Relaxed structures from a DFT study of Co on Cd's site in CdS (F-43m)

They can include metastable forms and reference structures, such as a clean host or a free molecule. Learned potentials proposed many of the starting structures, and made any amorphous part.

A periodic cell (Cd26CoS27, charge +1, atomic moments summing to 3.5 μB), relaxed in r2SCAN:
54
Lattice="-8.8163 0 8.8163 0 8.8163 8.8163 -8.8163 8.8163 0" pbc="T T T"
Cd -2.92 2.928 0.013
Cd -5.888 5.894 0.016
Cd -2.919 0.02 2.921
Cd -5.88 2.942 2.94
Cd -0.013 2.93 2.924
Cd -8.806 5.905 2.921
Cd -2.945 5.882 2.941
S -4.406 4.398 4.41
S -7.347 7.35 4.408
S -10.272 10.272 4.41
Cd -5.899 0.02 5.895
Cd -8.804 2.93 5.892
Cd -2.936 2.941 5.875
Cd -11.756 5.885 5.88
Cd -5.872 5.882 5.874
Cd -0.012 5.906 5.894
Cd -8.811 8.817 5.894
S -10.289 7.342 7.346
S -4.402 7.355 7.348
S -7.341 10.286 7.345
S -7.356 4.405 7.354
S -13.224 10.272 7.354
S -10.274 13.219 7.352
Cd -5.895 2.929 8.803
Cd -8.816 5.902 8.816
Cd -2.927 5.895 8.8
Cd -11.741 8.819 8.819
Cd -5.891 8.82 8.813
Cd -8.816 11.74 8.816
Co -8.813 17.617 8.819
S -16.315 10.148 10.114
S -10.154 16.293 10.123
S -10.274 4.405 10.281
S -7.341 7.342 10.289
S -13.228 7.355 10.286
S -10.29 10.286 10.29
S -4.406 10.272 10.28
S -13.227 13.221 10.274
S -7.356 13.22 10.283
Cd -14.719 8.824 11.734
Cd -8.821 8.818 11.737
Cd -5.877 5.885 11.753
Cd -11.755 11.765 11.752
S -10.283 7.35 13.225
S -13.223 10.278 13.225
S -7.359 10.273 13.224
S -16.172 13.224 13.225
S -10.275 13.223 13.226
S -13.224 16.174 13.226
Cd -11.73 8.823 14.713
Cd -14.694 11.765 14.697
S -13.219 13.22 16.176
S -10.129 10.142 16.34
S -16.293 16.291 16.329

A periodic cell (Cd26CoS27, charge +3), relaxed in r2SCAN:
54
Lattice="-8.8163 0 8.8163 0 8.8163 8.8163 -8.8163 8.8163 0" pbc="T T T"
Cd -2.959 2.959 0.076
Cd -5.872 5.876 0.053
Cd -5.876 2.965 2.942
Cd -2.944 5.888 2.942
Cd -5.872 8.754 2.944
Cd -2.951 0.066 2.954
Cd -0.072 2.954 2.954
Cd -8.76 5.867 2.954
S -4.408 4.418 4.407
S -7.365 7.361 4.416
S -10.275 10.274 4.425
Cd -5.856 0.069 5.857
Cd -8.748 2.943 5.871
Cd -2.943 2.969 5.872
Cd -11.746 5.881 5.884
Cd -5.875 5.885 5.872
Cd -0.053 5.873 5.868
Cd -2.952 8.749 5.866
Cd -8.818 8.82 5.922
Cd -5.882 11.749 5.882
S -10.287 7.338 7.343
S -7.343 10.289 7.344
S -7.359 4.415 7.361
S -4.417 7.358 7.367
S -13.206 10.274 7.356
S -10.267 13.223 7.365
Cd -5.861 2.954 8.745
Cd -8.815 5.924 8.816
Cd -2.944 5.877 8.765
Cd -11.708 8.82 8.813
Cd -5.923 8.821 8.818
Cd -8.816 11.718 8.815
Co -8.811 17.585 8.823
S -16.42 10.046 10.023
S -10.075 16.399 10.073
S -10.271 4.418 10.274
S -7.342 7.339 10.29
S -13.216 7.361 10.266
S -10.288 10.289 10.289
S -4.423 10.272 10.278
S -13.223 13.219 10.28
S -7.364 13.222 10.267
Cd -5.885 5.884 11.748
Cd -8.814 8.822 11.709
Cd -11.75 11.748 11.752
S -10.265 7.361 13.218
S -13.226 10.275 13.224
S -7.356 10.272 13.211
S -16.169 13.219 13.224
S -10.277 13.213 13.23
S -13.22 16.163 13.223
S -13.225 13.22 16.171
S -10.022 10.036 16.431
S -16.374 16.403 16.374

A periodic cell (Cd26CoS27, charge +3, atomic moments summing to 3.5 μB), relaxed in r2SCAN:
54
Lattice="-8.8163 0 8.8163 0 8.8163 8.8163 -8.8163 8.8163 0" pbc="T T T"
Cd -2.936 2.938 0.019
Cd -5.897 5.907 0.016
Co -8.815 8.816 0.002
Cd -2.927 0.013 2.927
Cd -5.875 2.936 2.941
Cd -0.016 2.936 2.933
Cd -8.8 5.907 2.918
Cd -2.945 5.881 2.946
S -4.406 4.393 4.41
S -7.347 7.352 4.409
S -10.274 10.263 4.408
Cd -5.889 0.013 5.889
Cd -8.798 2.937 5.882
Cd -11.755 5.888 5.876
Cd -5.87 5.881 5.871
Cd -0.015 5.907 5.897
Cd -8.814 8.822 5.893
Cd -11.755 11.751 5.877
S -10.286 7.334 7.347
S -7.347 10.28 7.348
S -7.352 4.404 7.354
S -4.406 7.354 7.35
S -13.224 10.262 7.358
S -10.281 13.213 7.351
Cd -5.881 2.936 8.799
Cd -8.816 5.895 8.817
Cd -2.92 5.906 8.801
Cd -11.738 8.822 8.818
Cd -5.895 8.822 8.815
Cd -8.816 11.759 8.817
S -16.329 10.14 10.118
S -10.129 16.301 10.128
S -10.279 4.404 10.28
S -7.344 7.335 10.288
S -13.224 7.353 10.285
S -10.284 10.28 10.286
S -4.407 10.263 10.277
S -13.22 13.221 10.272
S -7.347 13.212 10.285
Cd -14.711 8.822 11.738
Cd -8.817 8.823 11.738
Cd -11.749 11.774 11.748
Cd -5.876 5.886 11.756
S -10.282 7.354 13.225
S -13.225 10.282 13.224
S -7.356 10.264 13.226
S -16.177 13.222 13.228
S -10.271 13.221 13.223
S -13.223 16.166 13.225
Cd -11.745 8.818 14.704
Cd -14.701 11.775 14.699
S -13.227 13.221 16.178
S -10.115 10.132 16.336
S -16.318 16.301 16.322

A periodic cell (Cd26CoS27, charge -1, atomic moments summing to 2 μB), relaxed in r2SCAN:
54
Lattice="-8.8163 0 8.8163 0 8.8163 8.8163 -8.8163 8.8163 0" pbc="T T T"
S -4.406 4.397 4.41
S -7.34 7.336 4.402
S -10.284 10.272 4.404
Cd -5.882 5.875 5.884
Cd -8.808 8.815 5.87
Cd -11.752 11.752 5.88
S -7.347 4.376 7.349
S -4.398 7.338 7.344
S -13.229 10.273 7.347
S -7.343 10.285 7.347
S -10.286 13.226 7.346
S -10.282 7.338 7.351
Co -8.822 0.073 8.811
Cd -8.817 5.859 8.816
Cd -11.764 8.815 8.823
Cd -5.868 8.817 8.811
Cd -8.816 11.771 8.817
Cd -14.734 11.701 8.857
Cd -11.691 14.763 8.851
S -10.132 16.299 10.135
S -16.272 10.15 10.177
S -10.282 4.376 10.287
S -13.229 7.337 10.294
S -7.349 7.339 10.283
S -10.287 10.285 10.288
S -4.398 10.272 10.289
S -13.222 13.231 10.263
S -7.343 13.226 10.29
Cd -14.729 8.86 11.72
Cd -17.589 11.701 11.717
Cd -8.852 14.761 11.694
Cd -11.685 17.589 11.689
Cd -11.748 5.874 11.751
Cd -8.823 8.818 11.764
Cd -11.764 11.778 11.76
Cd -5.88 11.752 11.752
Cd -14.685 14.696 11.762
S -10.289 7.338 13.234
S -13.225 10.285 13.224
S -7.344 10.273 13.233
S -16.183 13.232 13.227
S -10.268 13.23 13.222
S -13.224 16.184 13.225
Cd -11.723 8.864 14.725
Cd -8.859 11.707 14.727
Cd -14.688 11.779 14.687
Cd -11.764 14.696 14.685
Cd -17.597 14.764 14.758
Cd -14.76 17.59 14.761
S -13.226 13.231 16.183
S -10.18 10.159 16.269
S -16.31 16.299 16.319
Cd -11.72 11.707 17.591
Cd -14.754 14.76 17.6

A periodic cell (Cd26CoS27, atomic moments summing to 2.7 μB), relaxed in r2SCAN:
54
Lattice="-8.8163 0 8.8163 0 8.8163 8.8163 -8.8163 8.8163 0" pbc="T T T"
Cd -5.879 2.946 2.941
S -4.407 4.409 4.409
S -7.349 7.349 4.404
S -10.28 10.281 4.405
Cd -5.909 0 5.91
Cd -2.938 2.946 5.874
Cd -5.879 5.887 5.875
Cd -8.816 8.823 5.88
S -7.348 4.405 7.35
S -10.287 7.342 7.345
S -4.405 7.348 7.349
S -7.344 10.286 7.346
S -10.284 13.223 7.349
S -13.223 10.283 7.35
Cd -5.915 2.909 8.825
Cd -14.723 5.915 8.807
Cd -8.816 5.887 8.816
Cd -2.91 5.915 8.825
Cd -11.752 8.823 8.816
Cd -5.881 8.822 8.816
Cd -8.817 11.759 8.816
Co -8.812 17.613 8.82
S -16.287 10.161 10.162
S -10.172 16.276 10.172
S -10.283 4.405 10.284
S -13.225 7.348 10.285
S -7.344 7.342 10.289
S -10.287 10.285 10.289
S -4.407 10.283 10.283
S -13.225 13.218 10.271
S -7.347 13.223 10.285
Cd -8.805 2.91 11.716
Cd -14.729 8.838 11.718
Cd -2.908 8.816 11.722
Cd -8.828 14.732 11.724
Cd -11.754 5.887 11.756
Cd -8.817 8.823 11.753
Cd -11.76 11.764 11.759
Cd -14.69 14.695 11.758
S -10.283 7.349 13.23
S -13.223 10.267 13.226
S -7.35 10.281 13.229
S -16.176 13.219 13.224
S -10.27 13.218 13.228
S -13.223 16.173 13.226
Cd -11.718 8.839 14.732
Cd -8.829 11.724 14.734
Cd -14.689 11.764 14.69
Cd -17.623 14.732 14.724
Cd -11.758 14.694 14.69
S -13.221 13.218 16.18
S -10.157 10.157 16.293
S -16.275 16.276 16.278
Cd -11.716 11.723 17.622

A periodic cell (Cd26CoS27, charge +2, atomic moments summing to 4.2 μB), relaxed in r2SCAN:
54
Lattice="-8.8163 0 8.8163 0 8.8163 8.8163 -8.8163 8.8163 0" pbc="T T T"
Cd -2.931 2.935 0.021
Cd -5.898 5.906 0.015
Cd -2.922 0.014 2.924
Cd -5.878 2.94 2.939
Cd -0.015 2.935 2.934
Cd -8.805 5.907 2.917
Cd -2.943 5.877 2.946
Cd -5.897 8.818 2.919
S -4.406 4.395 4.41
S -7.35 7.352 4.408
S -10.274 10.266 4.408
Cd -5.894 0.014 5.893
Cd -8.799 2.937 5.881
Cd -11.758 5.885 5.876
Cd -5.873 5.877 5.871
Cd -0.013 5.905 5.898
Cd -8.815 8.821 5.896
Cd -2.925 8.814 5.89
Cd -11.752 11.754 5.878
S -10.288 7.336 7.346
S -4.406 7.353 7.349
S -7.344 10.282 7.349
S -7.355 4.404 7.354
S -13.224 10.267 7.356
S -10.279 13.218 7.352
Co -8.816 0.002 8.817
Cd -5.886 2.933 8.797
Cd -8.816 5.895 8.817
Cd -2.919 5.903 8.802
Cd -11.739 8.821 8.817
Cd -5.893 8.82 8.816
Cd -8.816 11.755 8.816
S -16.332 10.141 10.117
S -10.127 16.301 10.125
S -10.276 4.404 10.281
S -7.341 7.336 10.289
S -13.223 7.352 10.286
S -10.286 10.282 10.287
S -4.406 10.268 10.279
S -13.224 13.221 10.27
S -7.35 13.218 10.284
Cd -8.816 8.821 11.735
Cd -11.753 11.769 11.748
Cd -5.874 5.883 11.757
S -10.28 7.354 13.226
S -13.224 10.279 13.224
S -7.356 10.267 13.226
S -16.174 13.222 13.227
S -10.275 13.222 13.224
S -13.223 16.173 13.225
Cd -14.697 11.769 14.699
S -13.222 13.22 16.18
S -10.112 10.135 16.337
S -16.32 16.301 16.326

A periodic cell (Cd26CoS27, charge +2, atomic moments summing to 2.7 μB), relaxed in r2SCAN:
54
Lattice="-8.8163 0 8.8163 0 8.8163 8.8163 -8.8163 8.8163 0" pbc="T T T"
Cd -2.921 2.933 0.012
Cd -5.901 5.902 0.014
Cd -2.926 0.027 2.929
Cd -5.876 2.941 2.941
Cd -0.01 2.933 2.926
Cd -8.807 5.909 2.913
Cd -2.947 5.885 2.942
Cd -5.899 8.818 2.92
S -4.406 4.397 4.41
S -7.351 7.346 4.407
S -10.267 10.273 4.411
Cd -5.89 0.028 5.887
Cd -8.807 2.934 5.89
Cd -2.938 2.941 5.877
Cd -11.759 5.889 5.877
Cd -5.87 5.885 5.873
Cd -0.012 5.908 5.901
Cd -8.811 8.816 5.896
S -7.352 4.405 7.349
S -10.287 7.337 7.348
S -7.342 10.282 7.347
S -4.401 7.349 7.353
S -13.224 10.273 7.362
S -10.277 13.215 7.351
Cd -5.895 2.932 8.803
Cd -8.816 5.893 8.817
Cd -2.916 5.901 8.802
Cd -11.74 8.818 8.82
Cd -5.892 8.818 8.813
Cd -8.815 11.75 8.817
Co -8.813 17.618 8.819
S -16.307 10.113 10.127
S -10.158 16.327 10.136
S -10.279 4.406 10.285
S -13.23 7.349 10.281
S -7.343 7.337 10.287
S -10.288 10.282 10.288
S -4.405 10.274 10.273
S -13.223 13.222 10.273
S -7.352 13.216 10.286
Cd -8.821 8.817 11.736
Cd -5.873 5.888 11.756
Cd -11.758 11.763 11.753
S -10.28 7.346 13.226
S -13.223 10.272 13.225
S -7.363 10.274 13.224
S -16.172 13.224 13.229
S -10.277 13.224 13.221
S -13.224 16.173 13.225
Cd -11.732 8.819 14.713
Cd -14.691 11.763 14.695
S -13.225 13.222 16.177
S -10.136 10.109 16.328
S -16.291 16.326 16.313

A periodic cell (Cd63CoS64, charge +1, atomic moments summing to 3.5 μB), relaxed in r2SCAN:
128
Lattice="-11.755 0 11.755 0 11.755 11.755 -11.755 11.755 0" pbc="T T T"
Cd -2.908 2.912 0.012
Cd -8.844 8.844 0.014
Cd -2.91 0.014 2.911
Cd -5.88 2.941 2.942
Cd -0.012 2.913 2.911
Cd -8.816 5.877 2.942
Cd -2.942 5.883 2.942
Cd -5.879 8.817 2.942
Cd -11.746 8.851 2.907
Cd -8.85 11.75 2.91
S -4.405 4.403 4.407
S -7.348 7.345 4.408
S -10.294 10.293 4.405
S -13.21 13.212 4.405
Cd -2.937 2.939 5.877
Cd -5.878 5.876 5.877
Cd -14.692 8.822 5.877
Cd -8.814 8.817 5.878
Cd -2.942 8.818 5.877
Cd -11.752 11.754 5.901
Cd -8.818 14.695 5.878
S -7.35 4.403 7.348
S -10.29 7.345 7.344
S -4.407 7.345 7.347
S -7.344 10.29 7.345
S -16.164 13.218 7.344
S -13.219 16.162 7.344
S -13.227 10.282 7.351
S -10.281 13.227 7.351
Cd -8.846 0.014 8.843
Cd -11.744 2.913 8.843
Cd -5.876 2.941 8.812
Cd -14.694 5.88 8.819
Cd -8.815 5.882 8.812
Cd -2.94 5.877 8.812
Cd -17.635 8.819 8.82
Cd -11.752 8.82 8.819
Cd -5.877 8.818 8.812
Cd -0.011 8.851 8.847
Cd -2.907 11.749 8.844
Cd -14.692 11.759 8.819
Cd -8.817 11.754 8.819
Cd -11.757 14.693 8.819
Cd -5.877 14.697 8.82
Cd -8.818 17.636 8.821
S -10.297 4.406 10.292
S -13.228 7.35 10.283
S -7.344 7.345 10.287
S -16.162 10.282 10.284
S -10.285 10.285 10.286
S -4.404 10.297 10.291
S -19.106 13.214 10.293
S -13.224 13.223 10.286
S -7.349 13.227 10.283
S -16.165 16.163 10.288
S -10.282 16.159 10.284
S -13.214 19.102 10.291
Cd -8.847 2.913 11.743
Cd -2.912 8.844 11.741
Cd -11.756 5.902 11.755
Cd -14.693 8.82 11.758
Cd -8.818 8.82 11.752
Cd -17.613 11.756 11.756
Cd -11.755 11.756 11.755
Cd -5.898 11.757 11.753
Cd -14.693 14.693 11.752
Cd -8.818 14.693 11.758
Cd -17.634 17.634 11.761
Cd -11.755 17.613 11.755
Co -11.754 23.505 11.756
S -22.188 13.073 13.056
S -13.086 22.189 13.059
S -13.213 4.406 13.218
S -16.166 7.345 13.222
S -10.282 7.35 13.227
S -19.107 10.296 13.219
S -13.225 10.285 13.224
S -7.348 10.282 13.226
S -16.162 13.227 13.227
S -10.286 13.223 13.224
S -4.404 13.214 13.217
S -19.129 16.138 13.212
S -13.228 16.159 13.226
S -7.345 16.162 13.222
S -16.139 19.126 13.211
S -10.297 19.102 13.22
Cd -8.817 5.88 14.69
Cd -11.759 8.82 14.691
Cd -5.876 8.819 14.69
Cd -14.694 11.754 14.69
Cd -8.819 11.759 14.69
Cd -17.634 14.697 14.689
Cd -11.754 14.693 14.69
Cd -14.693 17.636 14.688
S -19.13 13.217 16.136
S -22.05 16.136 16.136
S -13.216 19.13 16.134
S -16.137 22.05 16.136
S -13.221 7.345 16.166
S -16.166 10.29 16.165
S -10.283 10.282 16.159
S -13.229 13.227 16.159
S -7.346 13.218 16.166
S -16.163 16.164 16.161
S -10.291 16.162 16.166
S -19.103 19.104 16.163
Cd -8.819 8.822 17.633
Cd -17.633 11.768 17.632
Cd -11.759 11.755 17.608
Cd -14.693 14.696 17.631
Cd -8.819 14.694 17.632
Cd -23.502 17.637 17.634
Cd -17.633 17.636 17.632
Cd -11.764 17.637 17.63
Cd -17.633 23.502 17.632
S -13.216 10.293 19.105
S -16.135 13.216 19.13
S -10.3 13.212 19.105
S -13.215 16.136 19.129
S -19.102 16.164 19.104
S -22.05 19.13 19.132
S -16.162 19.103 19.102
S -19.129 22.05 19.13
S -16.136 16.137 22.053
S -19.126 19.126 22.054
S -13.075 13.071 22.211
S -22.18 22.188 22.206
Cd -17.632 17.633 23.503

A periodic cell (Cd63CoS64, atomic moments summing to 2.7 μB), relaxed in r2SCAN:
128
Lattice="-11.755 0 11.755 0 11.755 11.755 -11.755 11.755 0" pbc="T T T"
S -4.407 4.405 4.407
S -7.348 7.346 4.407
S -10.29 10.288 4.399
S -13.22 13.218 4.399
Cd -2.934 2.936 5.87
Cd -5.878 5.879 5.877
Cd -14.692 8.82 5.871
Cd -8.822 8.824 5.869
Cd -11.755 11.756 5.873
S -7.348 4.405 7.348
S -10.286 7.343 7.344
S -4.407 7.345 7.348
S -13.224 10.284 7.346
S -7.345 10.285 7.344
S -16.165 13.222 7.344
S -10.286 13.222 7.346
S -13.223 16.163 7.344
Cd -5.884 2.936 8.82
Cd -14.691 5.871 8.819
Cd -8.822 5.873 8.82
Cd -2.934 5.886 8.82
Cd -17.639 8.82 8.819
Cd -11.755 8.817 8.815
Cd -5.872 8.824 8.819
Cd -14.695 11.757 8.815
Cd -8.816 11.756 8.814
Cd -11.756 14.696 8.815
S -10.291 4.399 10.29
S -13.224 7.345 10.286
S -7.345 7.343 10.286
S -16.163 10.283 10.286
S -10.285 10.283 10.285
S -4.401 10.289 10.29
S -19.109 13.217 10.29
S -13.225 13.222 10.285
S -7.347 13.222 10.286
S -16.165 16.163 10.286
S -10.286 16.161 10.286
S -13.219 19.108 10.29
Cd -11.755 5.878 11.755
Cd -14.695 8.817 11.755
Cd -8.816 8.817 11.754
Cd -17.635 11.756 11.755
Cd -11.755 11.756 11.755
Cd -5.877 11.756 11.754
Cd -20.624 14.643 11.761
Cd -14.695 14.696 11.754
Cd -8.816 14.696 11.755
Cd -17.635 17.633 11.766
Cd -11.755 17.637 11.755
Cd -14.646 20.621 11.762
Co -11.754 23.502 11.756
S -22.165 13.095 13.098
S -13.101 22.159 13.099
S -13.219 4.399 13.22
S -16.165 7.343 13.225
S -10.286 7.345 13.225
S -19.11 10.289 13.22
S -13.225 10.283 13.225
S -7.347 10.283 13.225
S -16.163 13.222 13.225
S -10.285 13.223 13.225
S -4.401 13.216 13.22
S -19.131 16.132 13.21
S -13.224 16.161 13.225
S -7.345 16.163 13.224
S -16.138 19.125 13.211
S -10.291 19.108 13.22
Cd -20.622 11.767 14.642
Cd -23.502 14.642 14.639
Cd -11.765 20.621 14.645
Cd -14.643 23.503 14.642
Cd -14.69 5.873 14.689
Cd -8.819 5.872 14.69
Cd -17.639 8.823 14.689
Cd -11.756 8.817 14.695
Cd -5.872 8.82 14.691
Cd -14.695 11.756 14.695
Cd -8.816 11.757 14.695
Cd -17.64 14.693 14.69
Cd -11.755 14.696 14.695
Cd -5.872 14.691 14.689
Cd -14.692 17.64 14.691
Cd -8.822 17.641 14.689
S -19.129 13.209 16.136
S -22.055 16.132 16.134
S -13.211 19.125 16.138
S -16.136 22.052 16.136
S -13.224 7.343 16.166
S -16.165 10.285 16.166
S -10.286 10.284 16.164
S -13.224 13.222 16.164
S -7.345 13.222 16.166
S -16.162 16.159 16.162
S -10.287 16.163 16.166
S -19.104 19.1 16.162
Cd -14.69 8.824 17.64
Cd -8.819 8.82 17.639
Cd -17.633 11.769 17.633
Cd -11.756 11.756 17.636
Cd -20.575 14.693 17.625
Cd -14.692 14.693 17.64
Cd -8.822 14.691 17.639
Cd -23.498 17.633 17.63
Cd -17.633 17.633 17.632
Cd -11.768 17.632 17.635
Cd -17.633 23.499 17.632
S -13.22 10.288 19.111
S -16.135 13.208 19.131
S -10.29 13.217 19.11
S -13.21 16.131 19.132
S -19.103 16.159 19.104
S -22.054 19.125 19.128
S -16.162 19.1 19.104
S -19.129 22.052 19.129
Cd -14.642 11.767 20.624
Cd -11.764 14.642 20.626
Cd -17.626 14.693 20.574
Cd -20.574 17.64 20.574
Cd -23.502 20.622 20.621
Cd -20.623 23.504 20.622
S -16.133 16.131 22.055
S -19.126 19.124 22.054
S -13.098 13.094 22.169
S -22.163 22.159 22.167
Cd -14.641 14.642 23.502
Cd -17.63 17.632 23.498
Cd -20.619 20.621 23.502

A periodic cell (Cd26CoS27, charge +1, net moment 4 μB), relaxed in HSE06:
54
Lattice="-8.8163 0 8.8163 0 8.8163 8.8163 -8.8163 8.8163 0" pbc="T T T"
Cd -2.924 2.933 0.028
Cd -5.881 5.885 0.033
Cd -2.935 0.038 2.931
Cd -5.879 2.942 2.947
Cd -0.03 2.943 2.93
Cd -8.79 5.892 2.926
Cd -5.888 8.804 2.926
Cd -2.945 5.884 2.951
S -4.407 4.399 4.409
S -7.353 7.354 4.405
S -10.271 10.271 4.408
Cd -5.882 0.038 5.885
Cd -8.788 2.942 5.886
Cd -2.937 2.942 5.869
Cd -11.753 5.886 5.885
Cd -5.872 5.884 5.865
Cd -0.028 5.891 5.889
Cd -8.812 8.819 5.897
Cd -2.929 8.804 5.889
Cd -5.879 11.761 5.884
S -7.348 4.416 7.347
S -10.286 7.343 7.349
S -4.412 7.35 7.347
S -7.343 10.284 7.348
S -10.279 13.212 7.349
S -13.217 10.278 7.352
Cd -5.89 2.935 8.787
Cd -8.816 5.897 8.816
Cd -2.935 5.886 8.783
Cd -11.742 8.82 8.818
Cd -5.89 8.821 8.814
Cd -8.816 11.744 8.816
Co -8.814 17.618 8.818
S -16.302 10.152 10.132
S -10.166 16.286 10.138
S -10.283 4.416 10.286
S -13.219 7.35 10.287
S -7.345 7.344 10.285
S -10.288 10.285 10.286
S -4.413 10.279 10.282
S -13.226 13.22 10.271
S -7.351 13.211 10.286
Cd -5.88 5.886 11.747
Cd -8.82 8.82 11.734
Cd -11.754 11.761 11.749
S -10.277 7.355 13.229
S -13.224 10.278 13.225
S -7.36 10.271 13.227
S -16.171 13.224 13.226
S -10.276 13.224 13.225
S -13.224 16.169 13.226
S -13.22 13.219 16.181
S -10.142 10.147 16.321
S -16.281 16.284 16.313

A periodic cell (Cd26CoS27, net moment 3 μB), relaxed in HSE06:
54
Lattice="-8.8163 0 8.8163 0 8.8163 8.8163 -8.8163 8.8163 0" pbc="T T T"
Cd -2.913 0.003 2.912
Cd -5.879 2.947 2.938
Cd -8.823 5.908 2.916
S -4.407 4.406 4.409
S -7.348 7.347 4.407
S -10.284 10.283 4.408
Cd -5.903 0.003 5.903
Cd -8.822 2.915 5.909
Cd -2.938 2.948 5.877
Cd -11.757 5.881 5.875
Cd -5.877 5.886 5.876
Cd -8.817 8.823 5.878
S -7.348 4.407 7.349
S -10.285 7.344 7.346
S -4.407 7.348 7.35
S -13.223 10.281 7.348
S -7.346 10.284 7.346
S -10.281 13.224 7.349
Cd -11.725 2.915 8.813
Cd -5.907 2.917 8.818
Cd -14.716 5.907 8.811
Cd -8.816 5.887 8.816
Cd -2.917 5.907 8.819
Cd -11.752 8.823 8.815
Cd -5.881 8.823 8.817
Cd -8.816 11.76 8.816
Co -8.814 17.615 8.819
S -16.261 10.185 10.184
S -10.195 16.25 10.194
S -10.282 4.406 10.286
S -13.225 7.348 10.284
S -7.345 7.343 10.289
S -10.285 10.284 10.288
S -4.407 10.281 10.286
S -13.226 13.219 10.275
S -7.349 13.224 10.285
Cd -8.811 2.916 11.724
Cd -14.722 8.832 11.727
Cd -11.756 5.886 11.755
Cd -5.875 5.881 11.758
Cd -8.816 8.823 11.754
Cd -11.758 11.764 11.758
S -10.282 7.347 13.227
S -13.223 10.272 13.227
S -7.347 10.282 13.226
S -16.174 13.219 13.223
S -10.274 13.218 13.229
S -13.223 16.172 13.225
Cd -8.81 5.909 14.718
Cd -11.726 8.831 14.724
Cd -14.691 11.764 14.691
S -13.219 13.218 16.175
S -10.183 10.183 16.268
S -16.252 16.251 16.257

A periodic cell (Cd26CoS27, charge -1, net moment 2 μB), relaxed in HSE06:
54
Lattice="-8.8163 0 8.8163 0 8.8163 8.8163 -8.8163 8.8163 0" pbc="T T T"
S -4.406 4.395 4.41
S -7.341 7.337 4.411
S -10.282 10.274 4.406
Cd -5.882 5.874 5.883
Cd -8.81 8.816 5.87
Cd -11.752 11.75 5.88
S -7.347 4.384 7.349
S -4.406 7.339 7.345
S -13.227 10.273 7.349
S -7.343 10.284 7.346
S -10.285 13.221 7.346
S -10.282 7.337 7.351
Co -8.827 0.085 8.807
Cd -8.816 5.86 8.816
Cd -11.763 8.816 8.821
Cd -5.869 8.818 8.812
Cd -8.815 11.77 8.817
Cd -11.692 14.762 8.848
Cd -14.735 11.704 8.856
S -16.242 10.171 10.206
S -10.158 16.276 10.166
S -10.282 4.384 10.287
S -13.221 7.337 10.292
S -7.349 7.338 10.284
S -10.287 10.284 10.289
S -4.402 10.273 10.287
S -13.221 13.231 10.266
S -7.343 13.218 10.29
Cd -14.726 8.851 11.723
Cd -17.59 11.704 11.715
Cd -8.847 14.759 11.696
Cd -11.69 17.593 11.694
Cd -11.748 5.874 11.752
Cd -8.821 8.818 11.763
Cd -5.879 11.749 11.754
Cd -11.763 11.777 11.76
Cd -14.686 14.694 11.762
S -10.287 7.339 13.228
S -13.225 10.283 13.224
S -7.347 10.273 13.23
S -16.181 13.231 13.229
S -10.269 13.231 13.22
S -13.223 16.179 13.225
Cd -11.727 8.853 14.722
Cd -8.856 11.712 14.726
Cd -14.688 11.778 14.687
Cd -11.764 14.694 14.686
Cd -17.598 14.763 14.757
Cd -14.756 17.593 14.757
S -10.213 10.186 16.234
S -13.227 13.231 16.182
S -16.281 16.278 16.292
Cd -11.72 11.711 17.594
Cd -14.753 14.759 17.603

A periodic cell (Cd26CoS27, charge +3), relaxed in HSE06:
54
Lattice="-8.8163 0 8.8163 0 8.8163 8.8163 -8.8163 8.8163 0" pbc="T T T"
Cd -2.988 2.989 0.103
Cd -5.845 5.849 0.079
Cd -5.876 2.961 2.942
Cd -2.944 5.888 2.942
Cd -2.977 0.09 2.978
Cd -0.099 2.987 2.985
Cd -8.735 5.842 2.978
Cd -5.839 8.723 2.977
S -4.408 4.414 4.408
S -7.366 7.36 4.42
S -10.275 10.271 4.425
Cd -5.833 0.09 5.835
Cd -8.715 2.981 5.836
Cd -0.08 5.846 5.842
Cd -2.984 8.719 5.834
Cd -2.942 2.962 5.873
Cd -11.74 5.886 5.891
Cd -5.875 5.886 5.872
Cd -8.818 8.824 5.924
Cd -5.888 11.744 5.887
S -10.288 7.34 7.343
S -7.345 10.288 7.346
S -7.359 4.42 7.363
S -4.42 7.358 7.368
S -13.206 10.271 7.357
S -10.268 13.217 7.363
Cd -5.829 2.986 8.718
Cd -2.972 5.848 8.736
Cd -8.816 5.931 8.816
Cd -11.707 8.824 8.813
Cd -5.926 8.824 8.818
Cd -8.817 11.72 8.815
Co -8.812 17.602 8.821
S -16.433 10.031 10.011
S -10.053 16.413 10.048
S -10.271 4.421 10.272
S -7.341 7.34 10.291
S -13.213 7.36 10.265
S -10.286 10.288 10.287
S -4.424 10.269 10.278
S -13.22 13.218 10.282
S -7.363 13.217 10.269
Cd -5.89 5.889 11.742
Cd -8.814 8.824 11.707
Cd -11.744 11.742 11.747
S -10.264 7.36 13.214
S -13.226 10.274 13.224
S -7.355 10.268 13.21
S -16.167 13.218 13.226
S -10.278 13.213 13.228
S -13.22 16.161 13.224
S -13.226 13.219 16.169
S -10.009 10.021 16.445
S -16.397 16.415 16.399
